Cr3FeCo4 (P2/m)

This crystal was built from CrCo (Pmma) by replacing 25% of the Cr by Fe in an ordered pattern, then rearranging the Fe and Cr atoms into a pattern of space group P2/m.

Method
Structure relaxed by r2SCAN in the program VASP. Relaxed separately: PBEsol (VASP).

Computing times, on virtual CPUs of a shared Intel Xeon server
Method | k-points | One run
r2SCAN (VASP) | 6×5×5 | not given
r2SCAN (GPAW) | 6×5×5 | 13 min on 8 CPUs
PBEsol (VASP) | 6×5×5 | not given
RPA@r2SCAN (VASP) | n/a | not given
One run is the wall time to compute the 16-atom cell from scratch, at fixed geometry with those k-points, plus any analysis of its bands, orbitals and charges, which differs between methods. The RPA's time for a cell covers about twenty starts of its program, on the primitive cell and several k-meshes, which count as one run.

The properties listed below are for a state with no moment on Co, Cr or Fe. The density of states is a broadened average over interpolated bands, and can be 20% or more from the value at the Fermi level itself. The k-mesh alone can make changes of about 3% in the density of states, so its trend here is hardly resolved. A review of the runs doubts the formation energy from r2SCAN (VASP), as a missing or small moment may come from starting with too little spin, or none.

Properties
Property | r2SCAN | PBEsol
Formation energy (eV/atom) | 0.352 | −0.015
Volume per atom (Å³) | 10.33 | 10.25
Density of states within 0.4 eV of E_F (states/eV per atom) | 0.97 | 1.07

It has no band gap in r2SCAN, and the states at the Fermi level are mainly Co d and Cr d. The force field MEAM disagrees on the volume per atom, giving 11.35 Å³.

Stability
At 0 K, the machine-learned potential PET-OMat-S finds no imaginary vibration in a supercell of 32 atoms. In r2SCAN another ordering, of space group Pmm2, lies 6 meV/atom lower. The RPA's numerical error is about 5 meV per atom in a crystal with a clear gap and 15 in one without, or at times three times that, so it doesn't resolve smaller differences. Its formation energies count from magnetic elements whose own energies can be 0.1 to 0.2 eV per atom off. In RPA@r2SCAN (VASP), at the r2SCAN geometry, this crystal's formation energy from the elements is 0.103 eV/atom, and another ordering, of space group Fmm2, lies 6 meV/atom lower.

Structure
The crystal is monoclinic (P2/m). Its primitive cell in POSCAR format:
Cr3FeCo4
1.0
0 4.8768 0
-3.9509 0 4.3103
3.9303 0 4.2914
Fe Cr Co
2 6 8
Direct
0 0.7092 0.4584
0 0.2933 0.5441
0.5 0.2146 0.9622
0 0.2137 0.9506
0.5 0.7181 0.4567
0.5 0.7879 0.0403
0.5 0.2844 0.5457
0 0.7888 0.0519
0.7541 0.4582 0.2133
0.2448 0.9599 0.7084
0.7552 0.9599 0.7084
0.2459 0.4582 0.2133
0.7541 0.5443 0.7891
0.2448 0.0426 0.2941
0.7552 0.0426 0.2941
0.2459 0.5443 0.7891